Relaxed structures: TiBiFe2O6

In TiBiFe2O6, every Fe atom was replaced by Sc, Ru or La. Each began in the structure of TiBiFe2O6, and the atoms and the lattice relaxed within its symmetry.

TiBiRu2O6 (R3), relaxed in PBEsol (GPAW):
{"group": "R3", "cell": {"a": 5.129, "c": 15.162}, "sites": [["Bi", "3a", 0, 0, 0.4937], ["O", "9b", 0.0009, 0.3156, 0.7043], ["O", "9b", 0.0255, 0.6227, 0.5563], ["Ru", "3a", 0, 0, 0.2962], ["Ru", "3a", 0, 0, 0.7889], ["Ti", "3a", 0, 0, 0.9854]]}

TiBiLa2O6 (R3), spin-polarized, relaxed in PBEsol (GPAW):
{"group": "R3", "cell": {"a": 5.934, "c": 15.443}, "sites": [["Bi", "3a", 0, 0, 0.5314], ["La", "3a", 0, 0, 0.2906], ["La", "3a", 0, 0, 0.7675], ["O", "9b", 0.0112, 0.7385, 0.8885], ["O", "9b", 0.0118, 0.2896, 0.0362], ["Ti", "3a", 0, 0, 0.9826]]}

TiBiSc2O6 (R3), held on the lattice of TiBiFe2O6, spin-polarized, relaxed in PBEsol (GPAW):
{"group": "R3", "cell": {"a": 5.281, "c": 14.075}, "sites": [["Bi", "3a", 0, 0, 0.5269], ["O", "9b", 0.0021, 0.3241, 0.0405], ["O", "9b", 0.0236, 0.589, 0.5484], ["Sc", "3a", 0, 0, 0.2961], ["Sc", "3a", 0, 0, 0.7735], ["Ti", "3a", 0, 0, 0.9828]]}
